Relaxed structures: C10H6Cl2N2S2

Hydrostatic pressure was applied to C10H6Cl2N2S2. The atoms and the lattice relaxed at each pressure.

C10H6Cl2N2S2 (P-1), relaxed in HSE06+D3 (VASP):
{"group": "P-1", "cell": {"a": 6.339, "b": 7.546, "c": 12.469, "alpha": 92.81, "beta": 100.97, "gamma": 101.05}, "sites": [["C", "2i", 0.0748, 0.9719, 0.1071], ["C", "2i", 0.0952, 0.5658, 0.9162], ["C", "2i", 0.1161, 0.4086, 0.2645], ["C", "2i", 0.1365, 0.4922, 0.0998], ["C", "2i", 0.1539, 0.0679, 0.9391], ["C", "2i", 0.1686, 0.1464, 0.7725], ["C", "2i", 0.1905, 0.3794, 0.3813], ["C", "2i", 0.2307, 0.0395, 0.0476], ["C", "2i", 0.2338, 0.5604, 0.0154], ["C", "2i", 0.2661, 0.2126, 0.679], ["Cl", "2i", 0.2516, 0.5895, 0.4649], ["Cl", "2i", 0.2985, 0.0277, 0.5922], ["H", "2i", 0.0662, 0.2876, 0.4122], ["H", "2i", 0.1622, 0.2875, 0.6275], ["H", "2i", 0.3418, 0.3286, 0.3923], ["H", "2i", 0.4048, 0.0664, 0.0822], ["H", "2i", 0.4094, 0.6106, 0.0302], ["H", "2i", 0.4282, 0.2975, 0.7096], ["N", "2i", 0.2492, 0.4741, 0.203], ["N", "2i", 0.285, 0.1345, 0.868], ["S", "2i", 0.1136, 0.921, 0.2414], ["S", "2i", 0.1609, 0.6391, 0.796]]}

C10H6Cl2N2S2 (P-1), relaxed in rVV10 (our DFT code):
{"group": "P-1", "cell": {"a": 6.202, "b": 7.271, "c": 12.428, "alpha": 92.67, "beta": 100.78, "gamma": 99.95}, "sites": [["C", "2i", 0.0791, 0.9709, 0.1083], ["C", "2i", 0.0995, 0.5685, 0.9156], ["C", "2i", 0.1168, 0.3988, 0.2674], ["C", "2i", 0.1384, 0.4889, 0.101], ["C", "2i", 0.1557, 0.071, 0.9374], ["C", "2i", 0.1688, 0.1534, 0.7684], ["C", "2i", 0.1912, 0.3681, 0.3846], ["C", "2i", 0.2366, 0.0418, 0.0472], ["C", "2i", 0.2395, 0.5603, 0.0161], ["C", "2i", 0.2664, 0.2202, 0.6737], ["Cl", "2i", 0.2519, 0.5942, 0.4681], ["Cl", "2i", 0.3054, 0.0205, 0.587], ["H", "2i", 0.0638, 0.2772, 0.4176], ["H", "2i", 0.1573, 0.2944, 0.6193], ["H", "2i", 0.3485, 0.3161, 0.3982], ["H", "2i", 0.415, 0.0701, 0.0817], ["H", "2i", 0.4189, 0.6113, 0.0319], ["H", "2i", 0.4322, 0.3071, 0.7024], ["N", "2i", 0.2535, 0.4667, 0.2049], ["N", "2i", 0.2889, 0.1401, 0.865], ["S", "2i", 0.1236, 0.9173, 0.2452], ["S", "2i", 0.1707, 0.6458, 0.7938]]}

C10H6Cl2N2S2 (P-1), relaxed in r2SCAN+D3(BJ) (our DFT code):
{"group": "P-1", "cell": {"a": 6.241, "b": 7.294, "c": 12.366, "alpha": 92.74, "beta": 100.03, "gamma": 99.92}, "sites": [["C", "2i", 0.0767, 0.9712, 0.1077], ["C", "2i", 0.0965, 0.5679, 0.9148], ["C", "2i", 0.1179, 0.4014, 0.2661], ["C", "2i", 0.1378, 0.4901, 0.0998], ["C", "2i", 0.1545, 0.0709, 0.9371], ["C", "2i", 0.1684, 0.1524, 0.7687], ["C", "2i", 0.1924, 0.3704, 0.3829], ["C", "2i", 0.233, 0.0419, 0.0463], ["C", "2i", 0.2359, 0.5607, 0.014], ["C", "2i", 0.2657, 0.2184, 0.6735], ["Cl", "2i", 0.2531, 0.5919, 0.4661], ["Cl", "2i", 0.3008, 0.0217, 0.5865], ["H", "2i", 0.067, 0.2798, 0.4163], ["H", "2i", 0.1596, 0.2943, 0.6207], ["H", "2i", 0.3464, 0.3174, 0.3943], ["H", "2i", 0.4084, 0.0708, 0.0801], ["H", "2i", 0.4125, 0.6113, 0.0278], ["H", "2i", 0.4293, 0.303, 0.7018], ["N", "2i", 0.2517, 0.4689, 0.2027], ["N", "2i", 0.2861, 0.1397, 0.8644], ["S", "2i", 0.1183, 0.9181, 0.2437], ["S", "2i", 0.1641, 0.6443, 0.7926]]}

C10H6Cl2N2S2 (P-1), relaxed in r2SCAN+D3(BJ)-ATM (our DFT code):
{"group": "P-1", "cell": {"a": 6.281, "b": 7.327, "c": 12.378, "alpha": 92.79, "beta": 100.13, "gamma": 99.89}, "sites": [["C", "2i", 0.0756, 0.9712, 0.1077], ["C", "2i", 0.0954, 0.5672, 0.9148], ["C", "2i", 0.1186, 0.403, 0.266], ["C", "2i", 0.1374, 0.4906, 0.0998], ["C", "2i", 0.154, 0.0702, 0.9375], ["C", "2i", 0.1689, 0.1513, 0.7693], ["C", "2i", 0.1931, 0.372, 0.3827], ["C", "2i", 0.2315, 0.0412, 0.0467], ["C", "2i", 0.2344, 0.5605, 0.0139], ["C", "2i", 0.2661, 0.217, 0.6745], ["Cl", "2i", 0.2524, 0.5921, 0.4663], ["Cl", "2i", 0.2996, 0.0214, 0.587], ["H", "2i", 0.0691, 0.2812, 0.4159], ["H", "2i", 0.1614, 0.2935, 0.622], ["H", "2i", 0.3467, 0.3199, 0.394], ["H", "2i", 0.4057, 0.0696, 0.0807], ["H", "2i", 0.41, 0.6108, 0.0276], ["H", "2i", 0.4291, 0.3004, 0.7031], ["N", "2i", 0.2511, 0.47, 0.2026], ["N", "2i", 0.2854, 0.1384, 0.8652], ["S", "2i", 0.1161, 0.9184, 0.2435], ["S", "2i", 0.1617, 0.6429, 0.7926]]}

C10H6Cl2N2S2 (P-1), at 1 GPa, relaxed in HSE06+D3 (VASP):
{"group": "P-1", "cell": {"a": 6.069, "b": 7.294, "c": 12.363, "alpha": 93.07, "beta": 100.07, "gamma": 99.8}, "sites": [["C", "2i", 0.0809, 0.9741, 0.1076], ["C", "2i", 0.0992, 0.5682, 0.9154], ["C", "2i", 0.118, 0.4039, 0.2653], ["C", "2i", 0.1402, 0.492, 0.1], ["C", "2i", 0.1558, 0.0713, 0.9366], ["C", "2i", 0.1648, 0.1481, 0.7676], ["C", "2i", 0.1945, 0.3739, 0.3824], ["C", "2i", 0.2389, 0.0455, 0.0457], ["C", "2i", 0.2413, 0.5632, 0.015], ["C", "2i", 0.2628, 0.2135, 0.6719], ["Cl", "2i", 0.2531, 0.5914, 0.4651], ["Cl", "2i", 0.2988, 0.0208, 0.5852], ["H", "2i", 0.0667, 0.281, 0.4147], ["H", "2i", 0.1526, 0.2902, 0.6205], ["H", "2i", 0.3527, 0.3206, 0.393], ["H", "2i", 0.419, 0.0771, 0.0794], ["H", "2i", 0.4222, 0.6159, 0.0299], ["H", "2i", 0.4297, 0.3, 0.7009], ["N", "2i", 0.2563, 0.4722, 0.2032], ["N", "2i", 0.2882, 0.1397, 0.8631], ["S", "2i", 0.1261, 0.9246, 0.2431], ["S", "2i", 0.1683, 0.6435, 0.7942]]}

C10H6Cl2N2S2 (P-1), at 1 GPa, relaxed in rVV10 (our DFT code):
{"group": "P-1", "cell": {"a": 6.001, "b": 7.091, "c": 12.369, "alpha": 92.61, "beta": 99.87, "gamma": 99.37}, "sites": [["C", "2i", 0.084, 0.9712, 0.1081], ["C", "2i", 0.1029, 0.5714, 0.9149], ["C", "2i", 0.1178, 0.3933, 0.2671], ["C", "2i", 0.141, 0.4884, 0.1006], ["C", "2i", 0.1572, 0.0742, 0.9352], ["C", "2i", 0.1657, 0.1576, 0.765], ["C", "2i", 0.1941, 0.3618, 0.3842], ["C", "2i", 0.2431, 0.0459, 0.0449], ["C", "2i", 0.2452, 0.5634, 0.0152], ["C", "2i", 0.2644, 0.2242, 0.6686], ["Cl", "2i", 0.2535, 0.5938, 0.4661], ["Cl", "2i", 0.3045, 0.018, 0.5826], ["H", "2i", 0.0639, 0.2694, 0.4186], ["H", "2i", 0.1514, 0.3001, 0.6145], ["H", "2i", 0.3567, 0.3084, 0.3969], ["H", "2i", 0.4263, 0.0778, 0.0779], ["H", "2i", 0.4288, 0.6172, 0.0309], ["H", "2i", 0.4345, 0.312, 0.6957], ["N", "2i", 0.2588, 0.4642, 0.2039], ["N", "2i", 0.2914, 0.1452, 0.8608], ["S", "2i", 0.1337, 0.9167, 0.2451], ["S", "2i", 0.1772, 0.6512, 0.7924]]}

C10H6Cl2N2S2 (P-1), at 1 GPa, relaxed in r2SCAN+D3(BJ) (our DFT code):
{"group": "P-1", "cell": {"a": 5.998, "b": 7.099, "c": 12.303, "alpha": 92.76, "beta": 99.01, "gamma": 99.46}, "sites": [["C", "2i", 0.083, 0.9721, 0.1074], ["C", "2i", 0.1004, 0.571, 0.914], ["C", "2i", 0.1201, 0.3965, 0.2658], ["C", "2i", 0.1415, 0.4902, 0.0994], ["C", "2i", 0.1563, 0.0743, 0.9345], ["C", "2i", 0.1643, 0.1564, 0.7645], ["C", "2i", 0.197, 0.3648, 0.3824], ["C", "2i", 0.2412, 0.0467, 0.0434], ["C", "2i", 0.2433, 0.5647, 0.0129], ["C", "2i", 0.2623, 0.2225, 0.6673], ["Cl", "2i", 0.2549, 0.5924, 0.4645], ["Cl", "2i", 0.2998, 0.0192, 0.5812], ["H", "2i", 0.0684, 0.2715, 0.4171], ["H", "2i", 0.1508, 0.2993, 0.615], ["H", "2i", 0.358, 0.3115, 0.3928], ["H", "2i", 0.4227, 0.0797, 0.0753], ["H", "2i", 0.4252, 0.6187, 0.0265], ["H", "2i", 0.4311, 0.3091, 0.6938], ["N", "2i", 0.259, 0.4674, 0.2016], ["N", "2i", 0.2891, 0.1452, 0.8592], ["S", "2i", 0.1311, 0.9186, 0.2436], ["S", "2i", 0.1712, 0.65, 0.791]]}

C10H6Cl2N2S2 (P-1), at 1 GPa, relaxed in r2SCAN+D3(BJ)-ATM (our DFT code):
{"group": "P-1", "cell": {"a": 6.037, "b": 7.119, "c": 12.3, "alpha": 92.69, "beta": 99.21, "gamma": 99.51}, "sites": [["C", "2i", 0.082, 0.9718, 0.1076], ["C", "2i", 0.0999, 0.5706, 0.9141], ["C", "2i", 0.1192, 0.3968, 0.2662], ["C", "2i", 0.1407, 0.4899, 0.0996], ["C", "2i", 0.156, 0.0739, 0.9348], ["C", "2i", 0.165, 0.1561, 0.765], ["C", "2i", 0.1956, 0.3651, 0.383], ["C", "2i", 0.2399, 0.0458, 0.0439], ["C", "2i", 0.2421, 0.5639, 0.0132], ["C", "2i", 0.2629, 0.2223, 0.668], ["Cl", "2i", 0.2547, 0.5921, 0.465], ["Cl", "2i", 0.2997, 0.0198, 0.5817], ["H", "2i", 0.0673, 0.2724, 0.4175], ["H", "2i", 0.1524, 0.2993, 0.6155], ["H", "2i", 0.3552, 0.3112, 0.3936], ["H", "2i", 0.4204, 0.0781, 0.0762], ["H", "2i", 0.4231, 0.6173, 0.027], ["H", "2i", 0.4309, 0.3085, 0.6947], ["N", "2i", 0.2575, 0.4671, 0.2021], ["N", "2i", 0.2886, 0.1445, 0.8599], ["S", "2i", 0.129, 0.9181, 0.2439], ["S", "2i", 0.1704, 0.6493, 0.7911]]}

C10H6Cl2N2S2 (P-1), at 2 GPa, relaxed in HSE06+D3 (VASP):
{"group": "P-1", "cell": {"a": 5.923, "b": 7.109, "c": 12.293, "alpha": 93.03, "beta": 99.55, "gamma": 99.27}, "sites": [["C", "2i", 0.0844, 0.9741, 0.1078], ["C", "2i", 0.1017, 0.5705, 0.9148], ["C", "2i", 0.119, 0.3993, 0.2658], ["C", "2i", 0.1423, 0.4914, 0.1], ["C", "2i", 0.1571, 0.0736, 0.9352], ["C", "2i", 0.163, 0.1515, 0.7649], ["C", "2i", 0.1974, 0.3685, 0.383], ["C", "2i", 0.2438, 0.0481, 0.0444], ["C", "2i", 0.2457, 0.5654, 0.0146], ["C", "2i", 0.2619, 0.2171, 0.6679], ["Cl", "2i", 0.2539, 0.5914, 0.465], ["Cl", "2i", 0.3007, 0.0182, 0.5823], ["H", "2i", 0.0681, 0.2732, 0.4162], ["H", "2i", 0.1483, 0.2949, 0.6162], ["H", "2i", 0.3602, 0.3144, 0.393], ["H", "2i", 0.4275, 0.082, 0.0773], ["H", "2i", 0.4297, 0.6202, 0.0297], ["H", "2i", 0.4316, 0.3056, 0.6961], ["N", "2i", 0.2605, 0.4699, 0.2032], ["N", "2i", 0.2903, 0.1434, 0.8601], ["S", "2i", 0.1331, 0.9236, 0.2437], ["S", "2i", 0.1728, 0.6479, 0.7928]]}

C10H6Cl2N2S2 (P-1), at 2 GPa, relaxed in r2SCAN+D3(BJ)-ATM (our DFT code):
{"group": "P-1", "cell": {"a": 5.887, "b": 6.979, "c": 12.256, "alpha": 92.72, "beta": 98.66, "gamma": 99.24}, "sites": [["C", "2i", 0.086, 0.9721, 0.1074], ["C", "2i", 0.1023, 0.5728, 0.9136], ["C", "2i", 0.1211, 0.3932, 0.2661], ["C", "2i", 0.1433, 0.4899, 0.0994], ["C", "2i", 0.1573, 0.0764, 0.9334], ["C", "2i", 0.1625, 0.1595, 0.7627], ["C", "2i", 0.1992, 0.361, 0.3827], ["C", "2i", 0.2452, 0.049, 0.0424], ["C", "2i", 0.2468, 0.5667, 0.0126], ["C", "2i", 0.2609, 0.2256, 0.6646], ["Cl", "2i", 0.2558, 0.5926, 0.4641], ["Cl", "2i", 0.2995, 0.0177, 0.5794], ["H", "2i", 0.0691, 0.2661, 0.418], ["H", "2i", 0.147, 0.3029, 0.612], ["H", "2i", 0.3635, 0.3073, 0.3928], ["H", "2i", 0.4295, 0.0842, 0.0737], ["H", "2i", 0.4312, 0.6223, 0.0263], ["H", "2i", 0.4324, 0.3133, 0.6903], ["N", "2i", 0.2626, 0.4659, 0.2016], ["N", "2i", 0.2907, 0.1486, 0.8571], ["S", "2i", 0.1372, 0.9176, 0.2438], ["S", "2i", 0.1748, 0.6533, 0.7901]]}

C10H6Cl2N2S2 (P-1), at 4 GPa, relaxed in HSE06+D3 (VASP):
{"group": "P-1", "cell": {"a": 5.729, "b": 6.864, "c": 12.19, "alpha": 92.92, "beta": 98.88, "gamma": 98.69}, "sites": [["C", "2i", 0.0894, 0.9736, 0.108], ["C", "2i", 0.1046, 0.5744, 0.9139], ["C", "2i", 0.1211, 0.3921, 0.2664], ["C", "2i", 0.1456, 0.4908, 0.1001], ["C", "2i", 0.1587, 0.0776, 0.9333], ["C", "2i", 0.1601, 0.1576, 0.7616], ["C", "2i", 0.2018, 0.3602, 0.3841], ["C", "2i", 0.2505, 0.052, 0.0428], ["C", "2i", 0.2516, 0.569, 0.0139], ["C", "2i", 0.261, 0.2223, 0.6629], ["Cl", "2i", 0.2551, 0.5912, 0.4644], ["Cl", "2i", 0.3, 0.0139, 0.5791], ["H", "2i", 0.0701, 0.2616, 0.4186], ["H", "2i", 0.1444, 0.3031, 0.6107], ["H", "2i", 0.3707, 0.3046, 0.3935], ["H", "2i", 0.4357, 0.3118, 0.6901], ["H", "2i", 0.4392, 0.0896, 0.0746], ["H", "2i", 0.4399, 0.6266, 0.0291], ["N", "2i", 0.2673, 0.4663, 0.2032], ["N", "2i", 0.2935, 0.1496, 0.8563], ["S", "2i", 0.143, 0.9203, 0.2443], ["S", "2i", 0.1784, 0.6542, 0.7908]]}

C10H6Cl2N2S2 (P-1), at 4 GPa, relaxed in r2SCAN+D3(BJ)-ATM (our DFT code):
{"group": "P-1", "cell": {"a": 5.701, "b": 6.775, "c": 12.186, "alpha": 92.63, "beta": 98.17, "gamma": 98.68}, "sites": [["C", "2i", 0.0905, 0.972, 0.1076], ["C", "2i", 0.1056, 0.5759, 0.913], ["C", "2i", 0.1229, 0.3875, 0.2664], ["C", "2i", 0.1462, 0.4897, 0.0995], ["C", "2i", 0.1594, 0.0799, 0.9321], ["C", "2i", 0.1607, 0.1647, 0.7604], ["C", "2i", 0.2033, 0.3547, 0.3833], ["C", "2i", 0.2517, 0.0531, 0.0413], ["C", "2i", 0.2525, 0.5703, 0.0125], ["C", "2i", 0.2613, 0.2306, 0.6613], ["Cl", "2i", 0.2567, 0.5934, 0.4633], ["Cl", "2i", 0.2996, 0.0144, 0.5774], ["H", "2i", 0.0709, 0.2571, 0.4196], ["H", "2i", 0.1447, 0.3106, 0.6084], ["H", "2i", 0.3739, 0.3002, 0.393], ["H", "2i", 0.4379, 0.3186, 0.6865], ["H", "2i", 0.4409, 0.0918, 0.072], ["H", "2i", 0.4411, 0.6288, 0.0266], ["N", "2i", 0.2688, 0.4634, 0.2016], ["N", "2i", 0.2945, 0.154, 0.8544], ["S", "2i", 0.1464, 0.9159, 0.2443], ["S", "2i", 0.181, 0.6589, 0.7888]]}
